Relaxed structures: RuSe2

The crystal structure of RuSe2 was changed from pyrite to octahedral (1T) or trigonal prismatic (2H). The composition was held, and the atoms and the lattice relaxed within each structure's symmetry.

RuSe2 (Pa-3), relaxed in PBE+rVV10L (VASP):
{"group": "Pa-3", "cell": {"a": 5.978}, "sites": [["Ru", "4a", 0, 0, 0], ["Se", "8c", 0.1211, 0.6211, 0.8789]]}

RuSe2 (Pa-3), relaxed in LDA (SIESTA):
{"group": "Pa-3", "cell": {"a": 5.936}, "sites": [["Ru", "4a", 0, 0, 0], ["Se", "8c", 0.1231, 0.6231, 0.8769]]}

RuSe2 (P-3m1), unstable to distortion according to a learned potential, relaxed in LDA (SIESTA):
{"group": "P-3m1", "cell": {"a": 3.513, "c": 5.247}, "sites": [["Ru", "1a", 0, 0, 0], ["Se", "2d", "1/3", "2/3", 0.271]]}

RuSe2 (P63/mmc), unstable to distortion according to a learned potential, relaxed in PBE+rVV10L (VASP):
{"group": "P6_3/mmc", "cell": {"a": 3.435, "c": 11.969}, "sites": [["Ru", "2c", "1/3", "2/3", 0.25], ["Se", "4f", "1/3", "2/3", 0.6225]]}

RuSe2 (P63/mmc), unstable to distortion according to a learned potential, relaxed in LDA (SIESTA):
{"group": "P6_3/mmc", "cell": {"a": 3.378, "c": 11.663}, "sites": [["Ru", "2c", "1/3", "2/3", 0.25], ["Se", "4f", "1/3", "2/3", 0.6172]]}
